Relaxed structures: Y8CGe3Te4

In Y8CGe3Te4, one Ge atom in 6 was replaced by As or Sb. All runs used one cell of 32 atoms, in which the atoms and the lattice relaxed.

Y8CGe3Te4 (R-3m), relaxed in r2SCAN:
{"group": "R-3m", "cell": {"a": 8.316, "c": 21.21}, "sites": [["C", "3b", 0, 0, 0.5], ["Ge", "9d", 0, 0.5, 0.5], ["Te", "3a", 0, 0, 0], ["Te", "9e", 0, 0.5, 0], ["Y", "6c", 0, 0, 0.2401], ["Y", "18h", 0.0214, 0.5107, 0.2352]]}

Y8CGe3Te4 (R-3m), relaxed in PBEsol:
{"group": "R-3m", "cell": {"a": 8.185, "c": 20.91}, "sites": [["C", "3b", 0, 0, 0.5], ["Ge", "9d", 0, 0.5, 0.5], ["Te", "3a", 0, 0, 0], ["Te", "9e", 0, 0.5, 0], ["Y", "6c", 0, 0, 0.2418], ["Y", "18h", 0.0238, 0.5119, 0.2359]]}

Y8CGe3Te4 (R-3m), relaxed in r2SCAN+rVV10:
{"group": "R-3m", "cell": {"a": 8.283, "c": 21.115}, "sites": [["C", "3b", 0, 0, 0.5], ["Ge", "9d", 0, 0.5, 0.5], ["Te", "3a", 0, 0, 0], ["Te", "9e", 0, 0.5, 0], ["Y", "6c", 0, 0, 0.2404], ["Y", "18h", 0.0215, 0.5108, 0.2354]]}

As substituting for Ge in Y8CGe3Te4 (R-3m), 1 in 6, relaxed in r2SCAN:
{"group": "C2/m", "cell": {"a": 14.39, "b": 8.31, "c": 14.894, "beta": 108.8}, "sites": [["As", "2a", 0, 0, 0], ["C", "2b", 0, 0.5, 0], ["C", "2c", 0, 0, 0.5], ["Ge", "2d", 0, 0.5, 0.5], ["Ge", "4e", 0.25, 0.25, 0], ["Ge", "4f", 0.25, 0.25, 0.5], ["Te", "4i", 0.2484, 0, 0.2484], ["Te", "4i", 0.2497, 0.5, 0.2499], ["Te", "8j", 0, 0.2493, 0.7508], ["Y", "4i", 0.1218, 0, 0.3974], ["Y", "4i", 0.1231, 0.5, 0.8949], ["Y", "4i", 0.1299, 0.5, 0.3902], ["Y", "4i", 0.1313, 0, 0.8898], ["Y", "8j", 0.112, 0.2338, 0.6025], ["Y", "8j", 0.1126, 0.2692, 0.1027]]}

As substituting for Ge in Y8CGe3Te4 (R-3m), 1 in 6, relaxed in PBEsol:
{"group": "C2/m", "cell": {"a": 14.182, "b": 8.196, "c": 14.678, "beta": 108.84}, "sites": [["As", "2a", 0, 0, 0], ["C", "2b", 0, 0.5, 0], ["C", "2c", 0, 0, 0.5], ["Ge", "2d", 0, 0.5, 0.5], ["Ge", "4e", 0.25, 0.25, 0], ["Ge", "4f", 0.25, 0.25, 0.5], ["Te", "4i", 0.2487, 0, 0.249], ["Te", "4i", 0.2499, 0.5, 0.2501], ["Te", "8j", 0, 0.2495, 0.2494], ["Y", "4i", 0.1206, 0, 0.3964], ["Y", "4i", 0.1216, 0.5, 0.8947], ["Y", "4i", 0.1292, 0.5, 0.3879], ["Y", "4i", 0.1302, 0, 0.8885], ["Y", "8j", 0.112, 0.2324, 0.6035], ["Y", "8j", 0.1124, 0.2692, 0.1033]]}

As substituting for Ge in Y8CGe3Te4 (R-3m), 1 in 6, relaxed in r2SCAN+rVV10:
{"group": "C2/m", "cell": {"a": 14.332, "b": 8.28, "c": 14.833, "beta": 108.82}, "sites": [["As", "2a", 0, 0, 0], ["C", "2b", 0, 0.5, 0], ["C", "2c", 0, 0, 0.5], ["Ge", "2d", 0, 0.5, 0.5], ["Ge", "4e", 0.25, 0.25, 0], ["Ge", "4f", 0.25, 0.25, 0.5], ["Te", "4i", 0.2485, 0, 0.2485], ["Te", "4i", 0.2498, 0.5, 0.25], ["Te", "8j", 0, 0.2493, 0.7508], ["Y", "4i", 0.1217, 0, 0.3971], ["Y", "4i", 0.1228, 0.5, 0.8949], ["Y", "4i", 0.1298, 0.5, 0.3898], ["Y", "4i", 0.1311, 0, 0.8896], ["Y", "8j", 0.1122, 0.2338, 0.6028], ["Y", "8j", 0.1127, 0.269, 0.103]]}

Sb substituting for Ge in Y8CGe3Te4 (R-3m), 1 in 6, relaxed in r2SCAN:
{"group": "C2/m", "cell": {"a": 14.455, "b": 8.373, "c": 14.93, "beta": 108.93}, "sites": [["C", "2b", 0, 0.5, 0], ["C", "2c", 0, 0, 0.5], ["Ge", "2d", 0, 0.5, 0.5], ["Ge", "4e", 0.25, 0.25, 0], ["Ge", "4f", 0.25, 0.25, 0.5], ["Sb", "2a", 0, 0, 0], ["Te", "4i", 0.2485, 0, 0.2491], ["Te", "4i", 0.2497, 0, 0.7461], ["Te", "8j", 0, 0.2497, 0.7503], ["Y", "4i", 0.1216, 0, 0.3977], ["Y", "4i", 0.1247, 0.5, 0.8937], ["Y", "4i", 0.1294, 0.5, 0.3913], ["Y", "4i", 0.1351, 0, 0.8859], ["Y", "8j", 0.1117, 0.2349, 0.602], ["Y", "8j", 0.1144, 0.2779, 0.1044]]}

Sb substituting for Ge in Y8CGe3Te4 (R-3m), 1 in 6, relaxed in PBEsol:
{"group": "C2/m", "cell": {"a": 14.249, "b": 8.261, "c": 14.698, "beta": 108.99}, "sites": [["C", "2b", 0, 0.5, 0], ["C", "2c", 0, 0, 0.5], ["Ge", "2d", 0, 0.5, 0.5], ["Ge", "4e", 0.25, 0.25, 0], ["Ge", "4f", 0.25, 0.25, 0.5], ["Sb", "2a", 0, 0, 0], ["Te", "4i", 0.2485, 0, 0.2493], ["Te", "4i", 0.2494, 0, 0.7454], ["Te", "8j", 0, 0.2499, 0.2499], ["Y", "4i", 0.1204, 0, 0.3967], ["Y", "4i", 0.1226, 0.5, 0.8939], ["Y", "4i", 0.1286, 0.5, 0.3891], ["Y", "4i", 0.1342, 0, 0.8842], ["Y", "8j", 0.1115, 0.2335, 0.6029], ["Y", "8j", 0.1145, 0.2778, 0.1055]]}

Sb substituting for Ge in Y8CGe3Te4 (R-3m), 1 in 6, relaxed in r2SCAN+rVV10:
{"group": "C2/m", "cell": {"a": 14.4, "b": 8.342, "c": 14.865, "beta": 108.94}, "sites": [["C", "2b", 0, 0.5, 0], ["C", "2c", 0, 0, 0.5], ["Ge", "2d", 0, 0.5, 0.5], ["Ge", "4e", 0.25, 0.25, 0], ["Ge", "4f", 0.25, 0.25, 0.5], ["Sb", "2a", 0, 0, 0], ["Te", "4i", 0.2485, 0, 0.2491], ["Te", "4i", 0.2496, 0, 0.7459], ["Te", "8j", 0, 0.2497, 0.2498], ["Y", "4i", 0.1215, 0, 0.3974], ["Y", "4i", 0.1242, 0.5, 0.8938], ["Y", "4i", 0.1293, 0.5, 0.3909], ["Y", "4i", 0.135, 0, 0.8856], ["Y", "8j", 0.1118, 0.2349, 0.6023], ["Y", "8j", 0.1146, 0.2774, 0.1048]]}
